Relaxed structures: Mo5Si3

In Mo5Si3 at 4 GPa, every Si atom was replaced by C, Al or Ge. Each began in the structure of Mo5Si3, and the atoms and the lattice relaxed at 4 GPa within its symmetry.

Mo5C3 (I4/mcm), at 4 GPa, relaxed in r2SCAN (VASP):
{"group": "I4/mcm", "cell": {"a": 8.5, "c": 5.045}, "sites": [["C", "4a", 0, 0, 0.25], ["C", "8h", 0.165, 0.335, 0.5], ["Mo", "4b", 0, 0.5, 0.25], ["Mo", "16k", 0.0718, 0.2105, 0]]}

Mo5C3 (I4/mcm), at 4 GPa, relaxed in PBEsol (GPAW):
{"group": "I4/mcm", "cell": {"a": 8.451, "c": 4.966}, "sites": [["C", "4a", 0, 0, 0.25], ["C", "8h", 0.1626, 0.3374, 0.5], ["Mo", "4b", 0, 0.5, 0.25], ["Mo", "16k", 0.0742, 0.2095, 0]]}

Mo5Al3 (I4/mcm), at 4 GPa, relaxed in r2SCAN (VASP):
{"group": "I4/mcm", "cell": {"a": 9.857, "c": 4.938}, "sites": [["Al", "4a", 0, 0, 0.25], ["Al", "8h", 0.1727, 0.3273, 0.5], ["Mo", "4b", 0, 0.5, 0.25], ["Mo", "16k", 0.0718, 0.2337, 0]]}

Mo5Al3 (I4/mcm), at 4 GPa, relaxed in PBEsol (GPAW):
{"group": "I4/mcm", "cell": {"a": 9.811, "c": 4.913}, "sites": [["Al", "4a", 0, 0, 0.25], ["Al", "8h", 0.1727, 0.3273, 0.5], ["Mo", "4b", 0, 0.5, 0.25], ["Mo", "16k", 0.072, 0.2344, 0]]}

Mo5Ge3 (I4/mcm), at 4 GPa, relaxed in r2SCAN (VASP):
{"group": "I4/mcm", "cell": {"a": 9.803, "c": 4.932}, "sites": [["Ge", "4a", 0, 0, 0.25], ["Ge", "8h", 0.168, 0.332, 0.5], ["Mo", "4b", 0, 0.5, 0.25], ["Mo", "16k", 0.0773, 0.2295, 0]]}

Mo5Ge3 (I4/mcm), at 4 GPa, relaxed in PBEsol (GPAW):
{"group": "I4/mcm", "cell": {"a": 9.745, "c": 4.904}, "sites": [["Ge", "4a", 0, 0, 0.25], ["Ge", "8h", 0.1683, 0.3317, 0.5], ["Mo", "4b", 0, 0.5, 0.25], ["Mo", "16k", 0.0769, 0.2294, 0]]}
